Relaxed structures: Gd3YO6

The amount of N in Gd3YO6 was varied, by putting it in place of one O atom (site 2 of 2) in cells of 40 and 20 atoms. In each cell the atoms and the lattice relaxed.

Gd3YO6 (R-3), spin-polarized, relaxed in HSE06:
{"group": "R-3", "cell": {"a": 9.721, "c": 11.407}, "sites": [["Gd", "18f", 0.0386, 0.7729, 0.2096], ["O", "18f", 0.0275, 0.8106, 0.4038], ["O", "18f", 0.0278, 0.8411, 0.8722], ["Y", "3a", 0, 0, 0], ["Y", "3b", 0, 0, 0.5]]}

N substituting for O (site 2 of 2) in Gd3YO6 (R-3), 4.17% N, spin-polarized, relaxed in PBEsol (doubtful):
40
Lattice="4.8148 2.7952 -7.5768 -4.8401 2.8047 -7.5895 0.0044 5.558 7.5676" pbc="T T T"
O -1.19 4.027 -10.587
O -0.818 7.406 -10.577
O 1.96 5.366 -10.532
Y -0.018 5.598 -9.47
O 0.761 3.765 -8.391
O -1.992 5.82 -8.392
O 1.162 7.187 -8.378
Y -4.818 2.807 -7.597
Gd 0.894 3.342 -6.194
Gd -2.386 5.904 -6.188
Gd 1.456 7.483 -6.176
O 3.148 3.024 -6.138
O -3.808 4.135 -6.123
O 0.616 9.592 -6.138
O -1.037 4.238 -5.271
O 1.653 5.32 -5.281
Gd -2.479 2.48 -5.178
Gd 3.903 5.006 -5.195
O -0.641 7.138 -5.249
Gd -1.479 9.26 -5.221
Y -0.002 5.563 -3.802
Gd 1.466 1.912 -2.393
O -1.681 5.8 -2.356
Gd -3.932 6.137 -2.401
O 1.04 6.9 -2.37
Gd 2.443 8.687 -2.386
O 0.624 4.019 -2.331
O 3.779 7.028 -1.457
Gd -0.93 7.806 -1.481
O -3.184 8.135 -1.535
O -0.628 1.573 -1.449
Gd -1.47 3.685 -1.397
Gd 2.363 5.257 -1.396
O -1.184 3.989 0.81
O 1.979 5.324 0.814
N -0.836 7.419 0.774
Y 0.011 5.563 1.916
O 0.79 3.736 2.988
O -1.98 5.792 2.987
O 1.196 7.16 2.976

N substituting for O (site 2 of 2) in Gd3YO6 (R-3), 4.17% N, spin-polarized, relaxed in r2SCAN:
40
Lattice="4.8576 2.8231 -7.644 -4.8755 2.8319 -7.6524 0.0013 5.5897 7.6241" pbc="T T T"
O -1.19 4.08 -10.691
O -0.82 7.464 -10.673
O 1.977 5.423 -10.616
Y -0.013 5.65 -9.546
O 0.773 3.806 -8.472
O -1.999 5.866 -8.46
O 1.173 7.248 -8.444
Y -4.841 2.836 -7.661
Gd 0.927 3.372 -6.262
O 3.182 3.053 -6.207
O -3.84 4.172 -6.17
Gd -2.399 5.948 -6.243
Gd 1.472 7.542 -6.224
O 0.623 9.669 -6.197
O -1.041 4.261 -5.33
O 1.671 5.366 -5.327
O -0.646 7.192 -5.287
Gd -1.486 9.332 -5.28
Gd -2.517 2.506 -5.198
Gd 3.936 5.049 -5.242
Y 0.001 5.59 -3.849
Gd 1.479 1.932 -2.418
O 0.63 4.051 -2.354
O -1.693 5.838 -2.395
Gd -3.961 6.179 -2.422
O 1.053 6.947 -2.409
Gd 2.47 8.749 -2.405
O -3.211 8.198 -1.566
O -0.629 1.588 -1.451
O 3.813 7.077 -1.465
Gd -0.933 7.871 -1.545
Gd -1.48 3.717 -1.406
Gd 2.381 5.297 -1.413
O -1.189 4.031 0.816
O 1.986 5.363 0.814
N -0.874 7.436 0.754
Y 0.015 5.595 1.949
O 0.794 3.766 3.018
O -1.992 5.828 3.023
O 1.201 7.214 2.992

N substituting for O (site 2 of 2) in Gd3YO6 (R-3), 4.17% N, spin-polarized, relaxed in HSE06:
40
Lattice="4.8564 2.8221 -7.6465 -4.8712 2.8304 -7.653 0.0003 5.5856 7.6251" pbc="T T T"
O -1.191 4.081 -10.691
O -0.809 7.46 -10.674
O 1.974 5.415 -10.619
Y -0.01 5.648 -9.549
O 0.769 3.806 -8.474
O -1.992 5.869 -8.463
O 1.178 7.238 -8.447
Y -4.839 2.834 -7.661
Gd 0.931 3.373 -6.264
O 3.183 3.051 -6.21
O -3.838 4.168 -6.174
Gd -2.396 5.944 -6.245
Gd 1.474 7.538 -6.226
O 0.623 9.665 -6.201
O -1.037 4.259 -5.327
O 1.67 5.364 -5.325
O -0.644 7.186 -5.287
Gd -1.484 9.326 -5.281
Gd -2.514 2.504 -5.199
Gd 3.936 5.047 -5.243
Y 0.002 5.587 -3.85
Gd 1.477 1.93 -2.42
O 0.63 4.05 -2.359
O -1.689 5.835 -2.399
Gd -3.957 6.176 -2.422
O 1.05 6.942 -2.412
Gd 2.469 8.744 -2.408
O -3.211 8.194 -1.561
O 3.813 7.074 -1.463
Gd -0.932 7.869 -1.547
O -0.628 1.585 -1.45
Gd -1.479 3.715 -1.406
Gd 2.38 5.294 -1.413
O -1.19 4.033 0.817
O 1.981 5.354 0.815
N -0.871 7.428 0.752
Y 0.015 5.589 1.952
O 0.788 3.764 3.018
O -1.987 5.828 3.024
O 1.202 7.204 2.99

N substituting for O (site 2 of 2) in Gd3YO6 (R-3), 8.33% N, spin-polarized, relaxed in PBEsol:
20
Lattice="4.8356 -2.7678 -3.788 -4.8389 -2.7495 -3.8059 -0.0176 5.5779 -3.8417" pbc="T T T"
Y -4.816 2.802 -7.668
O -1.183 -1.498 -6.809
N -0.883 1.853 -6.839
O 1.979 -0.203 -6.743
Gd 0.91 3.34 -6.254
O 1.038 -4.201 -6.151
Gd 2.464 -2.432 -6.18
Gd -3.369 -0.83 -6.207
O -4.225 1.268 -6.159
O 3.153 3.02 -6.218
Y 0.007 0.036 -5.652
O -3.187 -2.991 -5.356
Gd -0.927 -3.302 -5.289
O -1.045 4.233 -5.324
O 4.21 -1.202 -5.23
Gd 3.367 0.919 -5.212
Gd -2.519 2.503 -5.183
O 0.773 -1.801 -4.611
O -1.998 0.255 -4.597
O 1.197 1.633 -4.606

N substituting for O (site 2 of 2) in Gd3YO6 (R-3), 8.33% N, spin-polarized, relaxed in r2SCAN:
20
Lattice="4.8695 -2.7874 -3.8146 -4.8722 -2.7708 -3.8305 -0.0158 5.6267 -3.8731" pbc="T T T"
Y -4.844 2.825 -7.725
O -1.186 -1.496 -6.861
N -0.897 1.859 -6.909
O 1.991 -0.198 -6.79
O 3.175 3.049 -6.272
Gd 0.918 3.374 -6.304
O 1.048 -4.233 -6.198
Gd 2.486 -2.45 -6.217
Gd -3.393 -0.832 -6.246
O -4.25 1.284 -6.204
Y 0.011 0.036 -5.681
O -3.211 -3.015 -5.399
O -1.05 4.268 -5.354
Gd -0.932 -3.322 -5.344
O 4.241 -1.205 -5.256
Gd 3.392 0.935 -5.252
Gd -2.537 2.53 -5.217
O 0.781 -1.811 -4.639
O -2.006 0.257 -4.621
O 1.198 1.652 -4.636

N substituting for O (site 2 of 2) in Gd3YO6 (R-3), 8.33% N, spin-polarized, relaxed in HSE06:
20
Lattice="4.8684 -2.784 -3.8167 -4.8684 -2.7689 -3.8281 -0.0131 5.6249 -3.8755" pbc="T T T"
Y -4.839 2.826 -7.726
O -1.186 -1.491 -6.86
N -0.892 1.861 -6.91
O 1.987 -0.2 -6.792
O 3.179 3.05 -6.277
Gd 0.925 3.377 -6.309
O 1.048 -4.23 -6.2
Gd 2.487 -2.447 -6.22
Gd -3.388 -0.831 -6.245
O -4.246 1.286 -6.206
Y 0.013 0.037 -5.681
O -3.208 -3.011 -5.392
O -1.044 4.267 -5.353
Gd -0.927 -3.316 -5.345
O 4.242 -1.204 -5.258
Gd 3.392 0.936 -5.256
Gd -2.533 2.527 -5.218
O 0.781 -1.806 -4.64
O -1.998 0.261 -4.62
O 1.202 1.646 -4.64
